Relaxed structures: Fe3PtN

In Fe3PtN, a fraction x of the Pt atoms was replaced by Ni. Every composition used one cell of 10 atoms with 2 of these sites, and the atoms and the lattice relaxed.

Fe3PtN (Pm-3m), spin-polarized, relaxed in r2SCAN (VASP):
{"group": "Pm-3m", "cell": {"a": 3.852}, "sites": [["Fe", "3c", 0, 0.5, 0.5], ["N", "1b", 0.5, 0.5, 0.5], ["Pt", "1a", 0, 0, 0]]}

Fe3PtN (Pm-3m), spin-polarized, relaxed in TM (VASP):
{"group": "Pm-3m", "cell": {"a": 3.821}, "sites": [["Fe", "3c", 0, 0.5, 0.5], ["N", "1b", 0.5, 0.5, 0.5], ["Pt", "1a", 0, 0, 0]]}

Fe6NiPtN2 (Fm-3m), spin-polarized, relaxed in PBEsol (VASP):
{"group": "Fm-3m", "cell": {"a": 7.529}, "sites": [["Fe", "24d", 0, 0.25, 0.25], ["N", "8c", 0.25, 0.25, 0.25], ["Ni", "4a", 0, 0, 0], ["Pt", "4b", 0, 0, 0.5]]}

Fe6NiPtN2 (Fm-3m), spin-polarized, relaxed in TM (VASP):
{"group": "Fm-3m", "cell": {"a": 7.569}, "sites": [["Fe", "24d", 0, 0.25, 0.25], ["N", "8c", 0.25, 0.25, 0.25], ["Ni", "4a", 0, 0, 0], ["Pt", "4b", 0, 0, 0.5]]}

Fe3NiN (Pm-3m), spin-polarized, relaxed in r2SCAN (VASP):
{"group": "Pm-3m", "cell": {"a": 3.776}, "sites": [["Fe", "3c", 0, 0.5, 0.5], ["N", "1b", 0.5, 0.5, 0.5], ["Ni", "1a", 0, 0, 0]]}

Fe3NiN (Pm-3m), spin-polarized, relaxed in TM (VASP):
{"group": "Pm-3m", "cell": {"a": 3.741}, "sites": [["Fe", "3c", 0, 0.5, 0.5], ["N", "1b", 0.5, 0.5, 0.5], ["Ni", "1a", 0, 0, 0]]}
